Relaxed structures: V3Ir

In V3Ir, every Ir atom was replaced by Si, Co or Pt. Each began in the structure of V3Ir, and the atoms and the lattice relaxed within its symmetry.

V3Ir (Pm-3n), relaxed in BLYP (VASP):
{"group": "Pm-3n", "cell": {"a": 4.845}, "sites": [["Ir", "2a", 0, 0, 0], ["V", "6c", 0, 0.5, 0.25]]}

V3Si (Pm-3n), relaxed in BLYP (VASP):
{"group": "Pm-3n", "cell": {"a": 4.759}, "sites": [["Si", "2a", 0, 0, 0], ["V", "6c", 0, 0.5, 0.25]]}

V3Co (Pm-3n), relaxed in BLYP (VASP):
{"group": "Pm-3n", "cell": {"a": 4.7}, "sites": [["Co", "2a", 0, 0, 0], ["V", "6c", 0, 0.5, 0.25]]}

V3Pt (Pm-3n), relaxed in BLYP (VASP):
{"group": "Pm-3n", "cell": {"a": 4.877}, "sites": [["Pt", "2a", 0, 0, 0], ["V", "6c", 0, 0.5, 0.25]]}

V3Co (Pm-3n), held on the lattice of V3Ir, spin-polarized, relaxed in r2SCAN (VASP):
{"group": "Pm-3n", "cell": {"a": 4.761}, "sites": [["Co", "2a", 0, 0, 0], ["V", "6c", 0, 0.5, 0.25]]}

V3Co (Pm-3n), held on the lattice of V3Ir, spin-polarized, relaxed in BLYP (VASP):
{"group": "Pm-3n", "cell": {"a": 4.845}, "sites": [["Co", "2a", 0, 0, 0], ["V", "6c", 0, 0.5, 0.25]]}
